Crystal record: SrIrGe2 (R-3m)

SrIrGe2 was derived from SrNiGe2 (R-3m) by replacing Ni by Ir.

How was it computed?
Our DFT code relaxed the cell in r2SCAN, with our DFT code's soft PAW datasets, plane waves to 500 eV, Gaussian smearing of 0.1 eV. A copy was also relaxed with PBEsol (our DFT code).

Computing times, on virtual CPUs of a shared Intel Xeon server
Method | k-points | One run
r2SCAN (our DFT code) | 10×10×10 | 97 s on 1 CPU
PBEsol (our DFT code) | 10×10×10 | 66 s on 1 CPU
r2SCAN+rVV10 (VASP) | 10×10×10 | not given
HSE06 (our DFT code) | 8×8×8 | 80 s on 4 CPUs
HISS+SOC (our DFT code) | 8×8×8 | 3.2 min on 16 CPUs
One run is the wall time to compute the 4-atom cell from scratch, at fixed geometry with those k-points, plus any analysis of its bands, orbitals and charges, which differs between methods.

The plasma energy is the unscreened one, from the bands' slopes on the Fermi surface, which was sampled on a fine grid of its own, and not on the k-mesh. It is not the plasmon's energy, which is shifted by transitions between bands. Among metals that have been measured, Drude fits to optical data mostly come within 10% of such values for simple and noble metals. They are up to about 40% lower for transition metals and their compounds, and lower still for strongly correlated ones. The mean over directions is a root mean square, and can be far from the value in any one direction: here the values in the basal plane and along c differ by a factor of up to 2.9. Spin-orbit coupling can matter with Ir: in tests on metals with 5d elements, it lowered the plasma energy by 5% typically and 17% at most. The resistivity is only the part that phonons cause in a perfect, ordered crystal, by the Boltzmann equation with harmonic phonons and no thermal expansion. In tests, half of 74 compounds measured 1.1 to 2 times r2SCAN's value, or 1.2 to 2.1 times PBEsol's, in part from their defects. A quarter measured more, carbides often several times as much, and a few about a third less than was computed. Spin-orbit coupling is left out, and can matter with Ir: in tests with Ta, W, Re, Ir and Pt, leaving it out put the resistivity 4 to 36% low. With a mean free path under about 3 nm a real metal's resistivity begins to saturate. That is left out, and may be why PBEsol puts titanium's and vanadium's about 25% high. The mean over directions is the inverse of the mean conductivity, and is near a polycrystal's value.

What does the calculation predict?
Property | r2SCAN | PBEsol
Formation energy (eV/atom) | −0.581 | −0.555
Volume per atom (Å³) | 21.22 | 20.66
Resistivity from phonons at 300 K (mean over directions), in μΩ cm | n/a | 71.0
Drude plasma energy (mean over directions), in eV | 4.02 | 3.90

It has no band gap in r2SCAN, and the states at the Fermi level are mainly Ge p and Ir d. It has none in HSE06 or HISS+SOC either.

What is known of its stability?
At 0 K, r2SCAN finds an imaginary vibration in a supercell of 256 atoms, which may only come from too few k-points, though PBEsol finds no imaginary vibration in a supercell of 256 atoms.

Where are the atoms?
data_SrIrGe2
_symmetry_space_group_name_H-M 'R-3m'
_symmetry_Int_Tables_number 166
_cell_length_a 4.178
_cell_length_b 4.178
_cell_length_c 16.844
_cell_angle_alpha 90
_cell_angle_beta 90
_cell_angle_gamma 120
loop_
_atom_site_label
_atom_site_fract_x
_atom_site_fract_y
_atom_site_fract_z
Ir1 0 0 0.5
Ge1 0 0 0.2136
Sr1 0 0 0